Relaxed structures: BaSnO3

In BaSnO3, one Ba atom in 8 was replaced by Nb, Ce or Er. All runs used one cell of 40 atoms, in which the atoms and the lattice relaxed.

Nb substituting for Ba in BaSnO3 (Pm-3m), 1 in 8, spin-polarized, relaxed in PBEsol (doubtful: the result may have an error that comes from the set-up or the analysis):
40
Lattice="8.2864 0 0.0659 0 8.2819 0 0.0659 0 8.3526" pbc="T T T"
O 2.033 1.839 0.064
O 2.033 6.439 0.064
Nb 0.948 8.28 0.378
O 0.096 1.486 1.738
O 0.096 6.791 1.738
O 2.3 8.28 1.948
Sn 6.287 2.025 2.061
O 1.717 4.139 2.079
O 6.587 4.139 2.141
Sn 6.287 6.252 2.061
Sn 2.133 2.131 2.172
O 4.165 2.349 2.178
O 4.165 5.928 2.178
Sn 2.133 6.146 2.172
O 5.879 8.28 2.153
O 1.995 1.932 4.212
O 6.353 2.066 4.165
Ba 4.283 4.139 4.249
O 6.353 6.211 4.165
O 1.995 6.345 4.212
Ba 4.245 8.28 4.189
Ba 8.238 4.139 4.317
Ba 8.247 8.28 4.271
O 4.133 1.845 6.222
O 6.032 4.139 6.235
O 4.133 6.432 6.222
O 6.333 8.28 6.206
Sn 6.269 2.049 6.303
Sn 2.068 2.075 6.297
O 8.31 2.368 6.316
O 8.31 5.909 6.316
Sn 2.068 6.203 6.297
Sn 6.269 6.228 6.303
O 2.312 4.139 6.394
O 1.53 8.28 6.727
Ba 4.382 8.28 8.326
O 6.127 2.191 8.365
Ba 4.261 4.139 8.365
Ba 8.276 4.139 8.356
O 6.127 6.087 8.365

Nb substituting for Ba in BaSnO3 (Pm-3m), 1 in 8, spin-polarized, relaxed in r2SCAN (doubtful: the result may have an error that comes from the set-up or the analysis):
40
Lattice="8.2916 0 0.0478 0 8.2734 0 0.0479 0 8.3299" pbc="T T T"
O 1.999 1.906 0.042
O 1.999 6.363 0.042
Nb 0.892 8.271 0.355
O 0.064 1.586 1.816
O 0.064 6.683 1.816
O 2.26 8.271 1.962
Sn 6.277 2.028 2.052
Sn 2.119 2.113 2.144
O 4.157 2.288 2.132
O 1.792 4.134 2.086
O 6.526 4.134 2.117
O 4.157 5.981 2.132
Sn 2.119 6.155 2.144
Sn 6.277 6.241 2.052
O 5.931 8.271 2.144
O 2.027 1.961 4.188
O 6.309 2.068 4.151
Ba 4.25 4.134 4.217
O 6.309 6.201 4.151
O 2.027 6.308 4.188
Ba 4.224 8.271 4.171
Ba 8.25 4.134 4.271
Ba 8.254 8.271 4.255
O 4.13 1.906 6.221
O 6.078 4.134 6.222
O 4.13 6.363 6.221
O 6.298 8.271 6.201
Sn 6.26 2.048 6.278
Sn 2.062 2.068 6.27
O 8.306 2.289 6.251
O 2.241 4.134 6.327
O 8.306 5.98 6.251
Sn 2.062 6.201 6.27
Sn 6.26 6.22 6.278
O 1.691 8.271 6.621
O 6.142 2.165 8.334
Ba 4.229 4.134 8.325
Ba 8.283 4.134 8.32
O 6.142 6.103 8.334
Ba 4.339 8.271 8.309

Ce substituting for Ba in BaSnO3 (Pm-3m), 1 in 8, spin-polarized, relaxed in PBEsol:
{"group": "Pm-3m", "cell": {"a": 8.268}, "sites": [["Ba", "1b", 0.5, 0.5, 0.5], ["Ba", "3c", 0, 0.5, 0.5], ["Ba", "3d", 0, 0, 0.5], ["Ce", "1a", 0, 0, 0], ["O", "12i", 0, 0.2398, 0.2398], ["O", "12j", 0.2479, 0.2479, 0.5], ["Sn", "8g", 0.2493, 0.2493, 0.2493]]}

Ce substituting for Ba in BaSnO3 (Pm-3m), 1 in 8, spin-polarized, relaxed in r2SCAN:
{"group": "Pm-3m", "cell": {"a": 8.285}, "sites": [["Ba", "1b", 0.5, 0.5, 0.5], ["Ba", "3c", 0, 0.5, 0.5], ["Ba", "3d", 0, 0, 0.5], ["Ce", "1a", 0, 0, 0], ["O", "12i", 0, 0.241, 0.241], ["O", "12j", 0.2482, 0.2482, 0.5], ["Sn", "8g", 0.2493, 0.2493, 0.2493]]}

Er substituting for Ba in BaSnO3 (Pm-3m), 1 in 8, spin-polarized, relaxed in PBEsol:
40
Lattice="8.2126 0 0 0 8.2332 -0.0055 0 -0.0055 8.273" pbc="T T T"
Er 8.21 0.276 0.007
O 1.817 1.983 0.003
O 6.391 1.983 0.003
Ba 4.104 8.195 -0.004
O 8.21 6.582 1.709
O 2.275 0.01 2.017
O 5.933 0.01 2.017
O 8.21 1.717 2.022
O 4.104 2.284 1.952
Sn 2.028 6.197 2.033
Sn 6.18 6.197 2.033
Sn 2.046 2.061 2.066
Sn 6.162 2.061 2.066
O 1.799 4.121 2.108
O 6.409 4.121 2.108
O 4.104 5.989 2.186
Ba 8.21 0.003 4.147
O 2.113 1.986 4.139
O 6.095 1.986 4.139
Ba 4.104 4.133 4.127
O 1.9 6.236 4.121
O 6.308 6.236 4.121
Ba 4.104 8.216 4.052
Ba 8.21 4.115 4.195
O 4.104 6.422 6.044
O 8.21 2.254 6.141
Sn 2.049 2.041 6.21
Sn 6.159 2.041 6.21
O 2.265 4.102 6.172
O 5.942 4.102 6.172
Sn 2.034 6.187 6.212
Sn 6.174 6.187 6.212
O 4.104 1.8 6.306
O 8.21 5.907 6.286
O 1.67 8.225 6.415
O 6.538 8.225 6.415
Ba 4.104 4.136 8.258
Ba 8.21 4.145 8.267
O 2.234 6.082 8.259
O 5.974 6.082 8.259
